Relaxed structures: Ba3Fe2ZnO9

In Ba3Fe2ZnO9, one Ba atom in 6 (site 1 of 2) was replaced by K or Sr. All runs used one cell of 30 atoms, in which the atoms and the lattice relaxed.

Ba3Fe2ZnO9 (P-3m1), spin-polarized, relaxed in PBEsol (VASP):
{"group": "P-3m1", "cell": {"a": 5.537, "c": 6.808}, "sites": [["Ba", "1a", 0, 0, 0], ["Ba", "2d", "1/3", "2/3", 0.3296], ["Fe", "2d", "1/3", "2/3", 0.8282], ["O", "3e", 0, 0.5, 0], ["O", "6i", 0.1757, 0.3515, 0.68], ["Zn", "1b", 0, 0, 0.5]]}

K substituting for Ba (site 1 of 2) in Ba3Fe2ZnO9 (P-3m1), 1 in 6, spin-polarized, relaxed in r2SCAN (VASP):
{"group": "P-3m1", "cell": {"a": 5.571, "c": 13.669}, "sites": [["Ba", "1b", 0, 0, 0.5], ["Ba", "2d", "1/3", "2/3", 0.163], ["Ba", "2d", "1/3", "2/3", 0.6648], ["Fe", "2d", "1/3", "2/3", 0.413], ["Fe", "2d", "1/3", "2/3", 0.9141], ["K", "1a", 0, 0, 0], ["O", "3e", 0, 0.5, 0], ["O", "3f", 0, 0.5, 0.5], ["O", "6i", 0.1757, 0.3515, 0.339], ["O", "6i", 0.1772, 0.3544, 0.8407], ["Zn", "2c", 0, 0, 0.2461]]}

K substituting for Ba (site 1 of 2) in Ba3Fe2ZnO9 (P-3m1), 1 in 6, spin-polarized, relaxed in PBEsol (VASP):
{"group": "P-3m1", "cell": {"a": 5.53, "c": 13.559}, "sites": [["Ba", "1b", 0, 0, 0.5], ["Ba", "2d", "1/3", "2/3", 0.1625], ["Ba", "2d", "1/3", "2/3", 0.6653], ["Fe", "2d", "1/3", "2/3", 0.413], ["Fe", "2d", "1/3", "2/3", 0.915], ["K", "1a", 0, 0, 0], ["O", "3e", 0, 0.5, 0], ["O", "3f", 0, 0.5, 0.5], ["O", "6i", 0.1754, 0.3508, 0.3394], ["O", "6i", 0.177, 0.3541, 0.8401], ["Zn", "2c", 0, 0, 0.2457]]}

Sr substituting for Ba (site 1 of 2) in Ba3Fe2ZnO9 (P-3m1), 1 in 6, spin-polarized, relaxed in r2SCAN (VASP):
{"group": "P-3m1", "cell": {"a": 5.553, "c": 13.693}, "sites": [["Ba", "1b", 0, 0, 0.5], ["Ba", "2d", "1/3", "2/3", 0.1643], ["Ba", "2d", "1/3", "2/3", 0.6659], ["Fe", "2d", "1/3", "2/3", 0.4138], ["Fe", "2d", "1/3", "2/3", 0.9159], ["O", "3e", 0, 0.5, 0], ["O", "3f", 0, 0.5, 0.5], ["O", "6i", 0.1736, 0.3471, 0.8432], ["O", "6i", 0.1756, 0.3511, 0.3393], ["Sr", "1a", 0, 0, 0], ["Zn", "2c", 0, 0, 0.2485]]}

Sr substituting for Ba (site 1 of 2) in Ba3Fe2ZnO9 (P-3m1), 1 in 6, spin-polarized, relaxed in PBEsol (VASP):
{"group": "P-3m1", "cell": {"a": 5.509, "c": 13.593}, "sites": [["Ba", "1b", 0, 0, 0.5], ["Ba", "2d", "1/3", "2/3", 0.1642], ["Ba", "2d", "1/3", "2/3", 0.6658], ["Fe", "2d", "1/3", "2/3", 0.414], ["Fe", "2d", "1/3", "2/3", 0.9159], ["O", "3e", 0, 0.5, 0], ["O", "3f", 0, 0.5, 0.5], ["O", "6i", 0.1735, 0.3469, 0.8431], ["O", "6i", 0.1753, 0.3505, 0.3394], ["Sr", "1a", 0, 0, 0], ["Zn", "2c", 0, 0, 0.2486]]}
